Relaxed structures: TiHfCN

Films of TiHfCN with (110) faces were cut to different thicknesses. Each has the bulk's composition, and bare surfaces. Indices refer to the conventional cell of the ordered crystal (P4/mmm). The in-plane lattice was held at the bulk's, and all atoms relaxed.

TiHfCN (P4/mmm), relaxed in PBE (CP2K):
{"group": "P4/mmm", "cell": {"a": 3.174, "c": 4.39}, "sites": [["C", "1c", 0.5, 0.5, 0], ["Hf", "1a", 0, 0, 0], ["N", "1b", 0, 0, 0.5], ["Ti", "1d", 0.5, 0.5, 0.5]]}

The (110) surface of TiHfCN (P4/mmm), 4.5 Å film, relaxed in PBEsol (VASP):
8
Lattice="4.3687 0 0 0 4.4573 0 0 0 15.2287" pbc="T T F"
C 0 0 6.499
Hf 0 2.229 6.527
N 2.184 2.229 6.511
Ti 2.184 0 6.666
Ti 2.184 2.229 8.563
Hf 0 0 8.702
N 2.184 0 8.718
C 0 2.229 8.729

The (110) surface of TiHfCN (P4/mmm), 4.5 Å film, relaxed in PBE (CP2K):
8
Lattice="4.3899 0 0 0 4.4883 0 0 0 15.2287" pbc="T T F"
C 0 0 6.511
Hf 0 2.244 6.516
N 2.195 2.244 6.499
Ti 2.195 0 6.656
Ti 2.195 2.244 8.573
Hf 0 0 8.713
N 2.195 0 8.73
C 0 2.244 8.718

The (110) surface of TiHfCN (P4/mmm), 6.7 Å film, relaxed in PBEsol (VASP):
12
Lattice="4.3687 0 0 0 4.4573 0 0 0 17.4573" pbc="T T F"
C 0 0 6.454
Hf 0 2.229 6.545
N 2.184 2.229 6.559
Ti 2.184 0 6.707
Hf 0 0 8.729
N 2.184 0 8.729
C 0 2.229 8.729
Ti 2.184 2.229 8.729
Ti 2.184 0 10.75
Hf 0 2.229 10.912
N 2.184 2.229 10.898
C 0 0 11.003

The (110) surface of TiHfCN (P4/mmm), 6.7 Å film, relaxed in PBE (CP2K):
12
Lattice="4.3899 0 0 0 4.4883 0 0 0 17.4573" pbc="T T F"
C 0 0 6.455
Hf 0 2.244 6.531
N 2.195 2.244 6.535
Ti 2.195 0 6.689
Hf 0 0 8.729
N 2.195 0 8.729
C 0 2.244 8.729
Ti 2.195 2.244 8.729
Ti 2.195 0 10.769
Hf 0 2.244 10.927
N 2.195 2.244 10.922
C 0 0 11.003

The (110) surface of TiHfCN (P4/mmm), 8.9 Å film, relaxed in PBEsol (VASP):
16
Lattice="4.3687 0 0 0 4.4573 0 0 0 19.686" pbc="T T F"
C 0 0 6.454
Hf 0 2.229 6.546
N 2.184 2.229 6.587
Ti 2.184 0 6.713
N 2.184 0 8.711
C 0 2.229 8.686
Hf 0 0 8.761
Ti 2.184 2.229 8.778
Ti 2.184 0 10.908
Hf 0 2.229 10.925
C 0 0 11
N 2.184 2.229 10.975
Ti 2.184 2.229 12.973
Hf 0 0 13.14
N 2.184 0 13.099
C 0 2.229 13.232

The (110) surface of TiHfCN (P4/mmm), 8.9 Å film, relaxed in PBE (CP2K):
16
Lattice="4.3899 0 0 0 4.4883 0 0 0 19.686" pbc="T T F"
C 0 0 6.448
Hf 0 2.244 6.527
N 2.195 2.244 6.557
Ti 2.195 0 6.686
N 2.195 0 8.699
C 0 2.244 8.677
Hf 0 0 8.754
Ti 2.195 2.244 8.772
Ti 2.195 0 10.914
Hf 0 2.244 10.932
C 0 0 11.009
N 2.195 2.244 10.987
Ti 2.195 2.244 13
N 2.195 0 13.129
Hf 0 0 13.159
C 0 2.244 13.238
